Crystal record: CoAuCuBi3 (P-3m1)

CoAuCuBi3 was modelled from CoAuCuSn3 (P-3m1; itself made from SnCu by substitution) by replacing Sn by Bi.

How was it computed?
We optimised the atoms and lattice with plane-wave r2SCAN in VASP, keeping the symmetry. We then ran SG4 (VASP) on the result. For comparison we relaxed it with PBEsol (VASP) and the machine-learned potential MACE-MPA-0.

Computing times, on virtual CPUs of a shared Intel Xeon server
Method | k-points | One run
r2SCAN (VASP) | 8×8×2 | not given
r2SCAN (GPAW) | 8×8×2 | 14 min on 8 CPUs
PBEsol (VASP) | 8×8×2 | not given
SG4 (VASP) | 8×8×2 | not given
MACE-MPA-0 | n/a | under 1 s on 1 CPU
One run is the wall time to compute the 12-atom cell from scratch, at fixed geometry with those k-points, plus any analysis of its bands, orbitals and charges, which differs between methods.

The properties listed below are for a state with no moment on Co. SG4 is a GGA for solids, built on the semiclassical atom's expansion to fourth order. The density of states is a broadened average over interpolated bands, and can be 20% or more from the value at the Fermi level itself.

Where are the atoms?
The crystal is trigonal, P-3m1 (No. 164), with a = 4.338 Å, c = 16.066 Å. Its sites are Co 2c (0, 0, 0.1680); Cu 2c (0, 0, 0.3262); Bi 2d (2/3, 1/3, 0.1005), 2d (1/3, 2/3, 0.2419), 2d (2/3, 1/3, 0.4101); Au 1a (0, 0, 0), 1b (0, 0, 1/2).

What does the calculation predict?
Method | Formation energy (eV/atom) | Volume per atom (Å³) | Bulk modulus (GPa) | Density of states within 0.4 eV of E_F (states/eV per atom)
r2SCAN | 0.174 | 21.82 | n/a | 0.60
PBEsol | 0.084 | 21.28 | n/a | 0.65
MACE-MPA-0 | 0.076 | 22.47 | 69 | n/a
SG4 | n/a | n/a | n/a | 0.68

It has no band gap in r2SCAN.

What is known of its stability?
At 0 K, MACE-MPA-0 finds no imaginary vibration in a supercell of 48 atoms. In r2SCAN it is unstable against its elements.